Relaxed structures: HgS

In HgS, one S atom in 12 was replaced by N, Cl or Se. All runs used one cell of 24 atoms, in which the atoms and the lattice relaxed.

N substituting for S in HgS (P3221), 1 in 12, spin-polarized, relaxed in PBE+D3(BJ) (VASP):
24
Lattice="4.1773 0 7.2354 -8.2694 0.0345 -0.0492 0.0395 -9.4521 -0.0228" pbc="T T T"
Hg -1.114 -3.137 0.05
Hg -3.513 -6.264 1.035
Hg 0.634 -6.301 1.037
S -5.185 -4.663 1.766
S -1.028 -4.743 1.816
S -3.078 -1.577 1.761
N 1.148 -1.575 1.974
Hg -1.452 -9.422 2.523
Hg -5.708 -0.105 2.56
S -4.159 -7.902 3.467
S 0.083 -7.906 3.548
Hg 0.992 -3.011 3.515
Hg -3.228 -3.139 3.59
Hg -1.387 -6.304 4.631
Hg 2.688 -6.301 4.595
S 1.042 -4.667 5.288
S -3.084 -4.747 5.369
S -1.014 -1.539 5.393
S 3.173 -1.575 5.48
Hg 0.683 -9.429 6.155
Hg -3.478 0.021 6.239
S -1.953 -7.825 7.173
S 2.152 -7.821 7.169
Hg -1.128 -3.146 7.159

Cl substituting for S in HgS (P3221), 1 in 12, relaxed in PBE+D3(BJ) (VASP):
24
Lattice="4.1324 0 7.1575 -8.3378 -0.0698 0.0422 -0.0793 -9.5631 0.0458" pbc="T T T"
S -6.318 -8.097 0.085
S -2.135 -8.01 0.138
Hg -3.613 -6.356 1.118
Hg 0.578 -6.375 1.124
S -1.078 -4.724 1.832
S -3.161 -1.613 1.789
S -5.3 -4.803 1.919
Cl 1.077 -1.594 1.896
Hg -5.371 -9.428 2.176
Hg -1.602 -9.516 2.567
S 0.001 -8.017 3.63
Hg -3.515 -3.222 3.633
Hg 0.258 -3.392 3.697
S -4.114 -7.981 3.793
Hg -1.537 -6.465 4.691
Hg 2.673 -6.375 4.751
S 3.033 -1.594 5.285
S -1.102 -1.644 5.372
S -3.124 -4.81 5.481
S 1.031 -4.839 5.595
Hg -3.613 -0.079 6.039
Hg 0.672 -0.035 5.987
Hg 2.805 -3.179 7.106
Hg -1.287 -3.305 7.157

Se substituting for S in HgS (P3221), 1 in 12, relaxed in PBE+D3(BJ) (VASP):
24
Lattice="4.1695 0 7.2217 -8.3536 -0.0093 0.0085 -0.0107 -9.5291 0.0062" pbc="T T T"
S -2.096 -7.967 0.021
Hg 0.596 -6.353 1.048
Hg -3.574 -6.368 1.055
Se 1.002 -1.588 1.74
S -5.22 -4.784 1.818
S -1.063 -4.774 1.804
S -3.15 -1.582 1.813
Hg -5.613 -9.5 2.568
Hg -1.5 -9.52 2.571
S -0.014 -7.931 3.627
Hg -3.313 -3.173 3.616
S -4.147 -7.919 3.656
Hg 0.832 -3.214 3.662
Hg 2.693 -6.353 4.68
Hg -1.497 -6.347 4.671
S -3.133 -4.747 5.433
S -1.043 -1.604 5.411
S 3.116 -1.588 5.401
S 1.041 -4.796 5.475
Hg -3.596 -9.524 6.159
Hg 0.6 -0.012 6.171
S -2.105 -7.94 7.22
Hg -1.222 -3.195 7.225
Hg 2.933 -3.191 7.204
